Fe4CoO5 (I4/mmm)

The starting structure is that of FeO (R-3m), with 1/5 of the Fe replaced by Co in one ordered arrangement.

How was it computed?
PBEsol: plane-wave DFT (Quantum ESPRESSO), gave the structure
MACE-MPA-0: machine-learned potential, relaxed for itself

Computing times, on virtual CPUs of a shared server
Method | k-points | One run
PBEsol (Quantum ESPRESSO) | 10×10×10 | 2.8 min on 16 CPUs
MACE-MPA-0 | n/a | under 1 s on 1 CPU
One run is the wall time to compute the 10-atom cell from scratch, at fixed geometry with those k-points, plus any analysis of its bands, orbitals and charges, which differs between methods.

The density of states is a broadened average over interpolated bands, and can be 20% or more from the value at the Fermi level itself. PBEsol often misses the gap of magnetic compounds like this one. The spins were started parallel, and another order may lie lower.

Where are the atoms?
data_Fe4CoO5
_symmetry_space_group_name_H-M 'I4/mmm'
_symmetry_Int_Tables_number 139
_cell_length_a 2.992
_cell_length_b 2.992
_cell_length_c 21.222
_cell_angle_alpha 90
_cell_angle_beta 90
_cell_angle_gamma 90
loop_
_atom_site_label
_atom_site_fract_x
_atom_site_fract_y
_atom_site_fract_z
O1 0 0 0.1963
O2 0 0 0.3993
O3 0 0 0
Fe1 0 0 0.2958
Fe2 0 0 0.0963
Co1 0 0 0.5

What does the calculation predict?
Property | Method and value
Formation energy (eV/atom) | PBEsol gives −0.844
Spin moment per atom (μB) | PBEsol gives 1.90
Volume per atom (Å³) | PBEsol gives 9.50, MACE-MPA-0 gives 10.92
Bulk modulus (GPa) | MACE-MPA-0 gives 183
Density of states at E_F (states/eV per atom) | PBEsol gives 0.66

It has no band gap in PBEsol, and the states at the Fermi level are mainly Fe d and Co d.

What is known of its stability?
At 0 K, MACE-MPA-0 finds it unstable, with imaginary vibration in a supercell of 40 atoms (down to 56i cm⁻¹).